Crystal record: Li3POSe3 (Cm)

This crystal was built from Cu3PSSe3 (Cm) by replacing Cu by Li, then replacing S by O.

The geometry is from HSE06 (our DFT code, 420 eV cutoff) under symmetry constraints. Single-point runs followed with the hybrid DD-PBE0 (VASP). Values from r2SCAN (our DFT code) and the machine-learned potential MACE-MPA-0 follow a separate relaxation.

Computing times, on virtual CPUs of a shared AMD EPYC server
Method | k-points | One run
HSE06 (our DFT code) | 5×5×5 | 1.7 min on 2 CPUs
r2SCAN (our DFT code) | 5×5×5 | 55 s on 1 CPU
DD-PBE0 (VASP) | 3×3×3 | not given
MACE-MPA-0 | n/a | under 1 s on 1 CPU
One run is the wall time to compute the 8-atom cell from scratch, at fixed geometry with those k-points, plus any analysis of its bands, orbitals and charges, which differs between methods. One run of DD-PBE0 (VASP) leaves out the run for its permittivity.

An atom moved by 0.8 Å as the cell relaxed, so its bonds may not be those that it was built with. The DD-PBE0 k-mesh misses a band edge, which was reached by a step of 0.43 eV along the r2SCAN bands. The formation energy's elemental references include orthorhombic P. DD-PBE0 is a dielectric-dependent global hybrid on PBE, whose share of exact exchange is 1/ε∞. By the cell's electronic permittivity in r2SCAN, 1/ε∞ is 22.4%.

data_Li3POSe3
_symmetry_space_group_name_H-M 'Cm'
_symmetry_Int_Tables_number 8
_cell_length_a 8.251
_cell_length_b 8.163
_cell_length_c 6.103
_cell_angle_alpha 90
_cell_angle_beta 130.66
_cell_angle_gamma 90
loop_
_atom_site_label
_atom_site_fract_x
_atom_site_fract_y
_atom_site_fract_z
P1 0.4707 0 0.038
O1 0.385 0 0.2038
Li1 0.0657 0 0.9339
Li2 0.4549 0.1989 0.4422
Se1 0.82 0 0.3188
Se2 0.3572 0.2198 0.7631

P has 1 O at 1.57 and 3 Se at 2.19 to 2.21 Å.

At 0 K, HSE06 finds no imaginary vibration at the zone centre.

Property | Method and value
Band gap (eV) | HSE06 gives 3.18, r2SCAN gives 2.59, DD-PBE0 gives 3.75
Formation energy (eV/atom) | HSE06 gives −1.222, r2SCAN gives −1.257, MACE-MPA-0 gives −1.150
Volume per atom (Å³) | HSE06 gives 19.49, r2SCAN gives 19.51, MACE-MPA-0 gives 19.88
Bulk modulus (GPa) | MACE-MPA-0 gives 31
Harmonic-mean electron mass (m_e) | r2SCAN gives 0.888
Harmonic-mean hole mass (m_e) | r2SCAN gives 1.05

In HSE06 the gap is indirect.